Relaxed structures: HfVO4

One point defect at a time was put into HfVO4: O vacancy (next to 1 V); Hf-on-V antisite; V-on-Hf antisite. The perfect cell has 24 atoms. Its lattice was held, and the atoms relaxed.

A neutral Hf-on-V antisite in HfVO4 (Pmn21), 24-atom cell, spin-polarized, relaxed in r2SCAN (VASP):
24
Lattice="3.1266 0 4.6208 -3.1266 0 4.6208 0 -9.2622 0" pbc="T T T"
Hf -0.006 -8.054 0.014
O -0.06 -4.808 1.311
O -0.001 -0.305 1.42
Hf 1.563 -5.691 2.314
Hf 1.563 -1.268 2.31
Hf -1.563 -1.238 2.349
V -1.563 -5.681 2.359
O -0.064 -6.613 3.167
O -0.006 -2.194 3.298
O -1.563 -4.43 3.63
O -1.563 -9.018 3.733
O 1.563 -8.997 3.705
O 1.563 -4.3 3.744
Hf 0.006 -8.054 4.635
V 0.038 -3.512 4.655
V 3.089 -3.512 4.655
O -1.563 -2.693 5.472
O 1.563 -2.634 5.464
O -1.563 -7.166 5.558
O 1.563 -7.061 5.563
O 0.06 -4.808 5.932
O 0.001 -0.305 6.041
O 0.064 -6.613 7.787
O 0.006 -2.194 7.919

A neutral Hf-on-V antisite in HfVO4 (Pmn21), 24-atom cell, spin-polarized, relaxed in PBE (VASP):
24
Lattice="3.136 0 4.6713 -3.136 0 4.6713 0 -9.3667 0" pbc="T T T"
Hf -0.008 -8.151 0.023
V -0.036 -3.552 0.057
O -0.071 -4.857 1.322
O 0.005 -0.311 1.431
V -1.568 -5.755 2.408
Hf 1.568 -5.755 2.35
Hf 1.568 -1.291 2.351
Hf -1.568 -1.247 2.381
O -0.062 -6.691 3.199
O -0.012 -2.219 3.328
O 1.568 -9.098 3.74
O -1.568 -4.493 3.66
O -1.568 -9.113 3.764
O 1.568 -4.332 3.769
Hf 0.008 -8.151 4.695
V 0.036 -3.552 4.728
O -1.568 -2.711 5.517
O 1.568 -2.663 5.513
O -1.568 -7.23 5.609
O 1.568 -7.152 5.616
O 0.071 -4.857 5.993
O -0.005 -0.311 6.102
O 0.062 -6.691 7.87
O 0.012 -2.219 8

A neutral V-on-Hf antisite in HfVO4 (Pmn21), 24-atom cell, spin-polarized, relaxed in r2SCAN (VASP):
24
Lattice="3.1266 0 4.6208 -3.1266 0 4.6208 0 -9.2622 0" pbc="T T T"
Hf -0.014 -8.127 0.092
O 0.143 -4.784 1.276
O 0.029 -0.313 1.48
Hf -1.563 -1.293 2.39
V -1.563 -5.81 2.492
O -0.173 -6.569 3.17
O 0.086 -2.161 3.275
O -1.563 -4.334 3.501
O -1.563 -8.997 3.745
O 1.563 -8.999 3.732
O 1.563 -4.445 3.716
V 0.098 -3.541 4.583
V 3.029 -3.541 4.583
Hf 0.014 -8.127 4.712
O 1.563 -6.994 5.539
O 1.563 -2.696 5.483
O -1.563 -2.497 5.524
O -1.563 -7.142 5.671
O -0.143 -4.784 5.896
O -0.029 -0.313 6.101
V -1.563 -5.596 6.783
V -1.563 -1.353 6.847
O 0.173 -6.569 7.791
O -0.086 -2.161 7.895

A neutral V-on-Hf antisite in HfVO4 (Pmn21), 24-atom cell, spin-polarized, relaxed in PBE (VASP):
24
Lattice="3.136 0 4.6713 -3.136 0 4.6713 0 -9.3667 0" pbc="T T T"
Hf -0.023 -8.207 0.101
O 0.209 -4.836 1.305
O 0.031 -0.324 1.496
Hf -1.568 -1.29 2.418
V -1.568 -5.897 2.571
O -0.153 -6.647 3.245
O 0.113 -2.193 3.267
O -1.568 -4.376 3.548
O 1.568 -4.524 3.749
O -1.568 -9.108 3.805
O 1.568 -9.073 3.804
V 0.106 -3.564 4.598
V 3.03 -3.564 4.598
Hf 0.023 -8.207 4.773
O 1.568 -2.751 5.549
O -1.568 -2.519 5.52
O 1.568 -7.085 5.644
O -1.568 -7.208 5.769
O -0.209 -4.836 5.976
O -0.031 -0.324 6.167
V -1.568 -5.63 6.81
V -1.568 -1.397 6.872
O 0.153 -6.647 7.917
O -0.113 -2.193 7.938
